Relaxed structures: Ti3Si5C8

In Ti3Si5C8, every Ti atom was replaced by Zr, Ta or W. Each began in the structure of Ti3Si5C8, and the atoms and the lattice relaxed within its symmetry.

Zr3Si5C8 (P3m1), relaxed in r2SCAN (VASP):
{"group": "P3m1", "cell": {"a": 3.261, "c": 21.83}, "sites": [["C", "1a", 0, 0, 0.0831], ["C", "1a", 0, 0, 0.5993], ["C", "1b", "1/3", "2/3", 0.3407], ["C", "1b", "1/3", "2/3", 0.7133], ["C", "1b", "1/3", "2/3", 0.9701], ["C", "1c", "2/3", "1/3", 0.2302], ["C", "1c", "2/3", "1/3", 0.4857], ["C", "1c", "2/3", "1/3", 0.825], ["Si", "1a", 0, 0, 0.5114], ["Si", "1a", 0, 0, 0.9964], ["Si", "1b", "1/3", "2/3", 0.2559], ["Si", "1b", "1/3", "2/3", 0.6258], ["Si", "1c", "2/3", "1/3", 0.7402], ["Zr", "1b", "1/3", "2/3", 0.8665], ["Zr", "1c", "2/3", "1/3", 0.1264], ["Zr", "1c", "2/3", "1/3", 0.382]]}

Zr3Si5C8 (P3m1), relaxed in PBEsol (VASP):
{"group": "P3m1", "cell": {"a": 3.248, "c": 21.796}, "sites": [["C", "1a", 0, 0, 0.0832], ["C", "1a", 0, 0, 0.5992], ["C", "1b", "1/3", "2/3", 0.3407], ["C", "1b", "1/3", "2/3", 0.7133], ["C", "1b", "1/3", "2/3", 0.9702], ["C", "1c", "2/3", "1/3", 0.2303], ["C", "1c", "2/3", "1/3", 0.4856], ["C", "1c", "2/3", "1/3", 0.8251], ["Si", "1a", 0, 0, 0.511], ["Si", "1a", 0, 0, 0.9961], ["Si", "1b", "1/3", "2/3", 0.2556], ["Si", "1b", "1/3", "2/3", 0.6255], ["Si", "1c", "2/3", "1/3", 0.74], ["Zr", "1b", "1/3", "2/3", 0.8669], ["Zr", "1c", "2/3", "1/3", 0.1268], ["Zr", "1c", "2/3", "1/3", 0.3823]]}

Ta3Si5C8 (P3m1), relaxed in r2SCAN (VASP):
{"group": "P3m1", "cell": {"a": 3.181, "c": 21.587}, "sites": [["C", "1a", 0, 0, 0.0856], ["C", "1a", 0, 0, 0.5975], ["C", "1b", "1/3", "2/3", 0.3431], ["C", "1b", "1/3", "2/3", 0.7134], ["C", "1b", "1/3", "2/3", 0.9708], ["C", "1c", "2/3", "1/3", 0.2298], ["C", "1c", "2/3", "1/3", 0.4821], ["C", "1c", "2/3", "1/3", 0.8282], ["Si", "1a", 0, 0, 0.5087], ["Si", "1a", 0, 0, 0.9951], ["Si", "1b", "1/3", "2/3", 0.2516], ["Si", "1b", "1/3", "2/3", 0.6247], ["Si", "1c", "2/3", "1/3", 0.7412], ["Ta", "1b", "1/3", "2/3", 0.8704], ["Ta", "1c", "2/3", "1/3", 0.1272], ["Ta", "1c", "2/3", "1/3", 0.3825]]}

Ta3Si5C8 (P3m1), relaxed in PBEsol (VASP):
{"group": "P3m1", "cell": {"a": 3.172, "c": 21.565}, "sites": [["C", "1a", 0, 0, 0.0858], ["C", "1a", 0, 0, 0.5975], ["C", "1b", "1/3", "2/3", 0.3429], ["C", "1b", "1/3", "2/3", 0.7135], ["C", "1b", "1/3", "2/3", 0.9707], ["C", "1c", "2/3", "1/3", 0.2293], ["C", "1c", "2/3", "1/3", 0.4819], ["C", "1c", "2/3", "1/3", 0.8285], ["Si", "1a", 0, 0, 0.5085], ["Si", "1a", 0, 0, 0.9951], ["Si", "1b", "1/3", "2/3", 0.2518], ["Si", "1b", "1/3", "2/3", 0.6245], ["Si", "1c", "2/3", "1/3", 0.7411], ["Ta", "1b", "1/3", "2/3", 0.8708], ["Ta", "1c", "2/3", "1/3", 0.1275], ["Ta", "1c", "2/3", "1/3", 0.3827]]}

W3Si5C8 (P3m1), relaxed in r2SCAN (VASP):
{"group": "P3m1", "cell": {"a": 3.095, "c": 21.846}, "sites": [["C", "1a", 0, 0, 0.0849], ["C", "1a", 0, 0, 0.597], ["C", "1b", "1/3", "2/3", 0.342], ["C", "1b", "1/3", "2/3", 0.7122], ["C", "1b", "1/3", "2/3", 0.9707], ["C", "1c", "2/3", "1/3", 0.2267], ["C", "1c", "2/3", "1/3", 0.482], ["C", "1c", "2/3", "1/3", 0.8275], ["Si", "1a", 0, 0, 0.5095], ["Si", "1a", 0, 0, 0.9955], ["Si", "1b", "1/3", "2/3", 0.252], ["Si", "1b", "1/3", "2/3", 0.6248], ["Si", "1c", "2/3", "1/3", 0.7403], ["W", "1b", "1/3", "2/3", 0.8725], ["W", "1c", "2/3", "1/3", 0.1291], ["W", "1c", "2/3", "1/3", 0.3852]]}

W3Si5C8 (P3m1), relaxed in PBEsol (VASP):
{"group": "P3m1", "cell": {"a": 3.085, "c": 21.848}, "sites": [["C", "1a", 0, 0, 0.0849], ["C", "1a", 0, 0, 0.5968], ["C", "1b", "1/3", "2/3", 0.3418], ["C", "1b", "1/3", "2/3", 0.7122], ["C", "1b", "1/3", "2/3", 0.9704], ["C", "1c", "2/3", "1/3", 0.2261], ["C", "1c", "2/3", "1/3", 0.4814], ["C", "1c", "2/3", "1/3", 0.8277], ["Si", "1a", 0, 0, 0.5094], ["Si", "1a", 0, 0, 0.9959], ["Si", "1b", "1/3", "2/3", 0.2521], ["Si", "1b", "1/3", "2/3", 0.6248], ["Si", "1c", "2/3", "1/3", 0.7404], ["W", "1b", "1/3", "2/3", 0.8731], ["W", "1c", "2/3", "1/3", 0.1295], ["W", "1c", "2/3", "1/3", 0.3855]]}

Zr3Si5C8 (P3m1), held on the lattice of Ti3Si5C8, relaxed in r2SCAN (VASP):
{"group": "P3m1", "cell": {"a": 3.169, "c": 20.91}, "sites": [["C", "1a", 0, 0, 0.0828], ["C", "1a", 0, 0, 0.5995], ["C", "1b", "1/3", "2/3", 0.3407], ["C", "1b", "1/3", "2/3", 0.7134], ["C", "1b", "1/3", "2/3", 0.9707], ["C", "1c", "2/3", "1/3", 0.2311], ["C", "1c", "2/3", "1/3", 0.4866], ["C", "1c", "2/3", "1/3", 0.8247], ["Si", "1a", 0, 0, 0.5109], ["Si", "1a", 0, 0, 0.9955], ["Si", "1b", "1/3", "2/3", 0.2552], ["Si", "1b", "1/3", "2/3", 0.6251], ["Si", "1c", "2/3", "1/3", 0.7392], ["Zr", "1b", "1/3", "2/3", 0.8668], ["Zr", "1c", "2/3", "1/3", 0.1272], ["Zr", "1c", "2/3", "1/3", 0.3826]]}

Zr3Si5C8 (P3m1), held on the lattice of Ti3Si5C8, relaxed in PBEsol (VASP):
{"group": "P3m1", "cell": {"a": 3.162, "c": 20.848}, "sites": [["C", "1a", 0, 0, 0.083], ["C", "1a", 0, 0, 0.5994], ["C", "1b", "1/3", "2/3", 0.3407], ["C", "1b", "1/3", "2/3", 0.7135], ["C", "1b", "1/3", "2/3", 0.9709], ["C", "1c", "2/3", "1/3", 0.2314], ["C", "1c", "2/3", "1/3", 0.4864], ["C", "1c", "2/3", "1/3", 0.825], ["Si", "1a", 0, 0, 0.5104], ["Si", "1a", 0, 0, 0.9951], ["Si", "1b", "1/3", "2/3", 0.2548], ["Si", "1b", "1/3", "2/3", 0.6248], ["Si", "1c", "2/3", "1/3", 0.7391], ["Zr", "1b", "1/3", "2/3", 0.8672], ["Zr", "1c", "2/3", "1/3", 0.1276], ["Zr", "1c", "2/3", "1/3", 0.3828]]}
